Computed properties of Cs2BiVO4 (C2)

This crystal was modelled from Cs2BiSbO4 (C2; itself made from CsBiO2 by substitution) by replacing Sb by V.

The geometry is from PBE (Quantum ESPRESSO, 45 Ry cutoff) under symmetry constraints. Single-point runs followed with the hybrid HSE06 (VASP) and PBE+U (GPAW; U = 3.25 eV on V 3d).

Computing times, on virtual CPUs of a shared server
Method | k-points | One run
PBE (Quantum ESPRESSO) | 4×4×5 | 2.6 min on 6 CPUs
PBE+U (GPAW) | 4×4×5 | not given
r2SCAN (VASP) | 4×4×5 | not given
HSE06 (VASP) | 3×3×3 | not given
One run is the wall time to compute the 8-atom cell from scratch, at fixed geometry with those k-points, plus any analysis of its bands, orbitals and charges, which differs between methods.

Spin-orbit coupling is left out of the properties listed below, though the crystal holds Bi. The spins were started parallel, and another order may lie lower.

Property | Method and value
Band gap (eV) | PBE gives 0.10, HSE06 gives 2.09, PBE+U gives 1.69
Formation energy (eV/atom) | PBE gives −1.564
Spin moment per atom (μB) | PBE gives 0.25, HSE06 gives 0.25, PBE+U gives 0.25
Volume per atom (Å³) | PBE gives 25.45

The PBE gap is so narrow that the bands may be crossed or inverted. Local-orbital PBEsol in the program CP2K has no result, as it didn't converge within the allowed steps.

At 0 K, the machine-learned potential PET-OMat-S+D3(BJ) finds no imaginary vibration in a supercell of 64 atoms.

The crystal is monoclinic (C2). Its primitive cell in JSON:
{"lattice_angstrom": [[4.2037, -5.03, 0.0024], [4.2037, 5.03, 0.0024], [-3.2564, 0.0, 4.8127]], "species": ["O", "O", "O", "O", "V", "Cs", "Cs", "Bi"], "fractional": [[0.083, 0.2177, 0.9049], [0.7823, 0.917, 0.0951], [0.2276, 0.1534, 0.4787], [0.8466, 0.7724, 0.5213], [0.9664, 0.0336, 0.5], [0.3643, 0.6357, 0.5], [0.6606, 0.3394, 0.0], [0.0692, 0.9308, 0.0]]}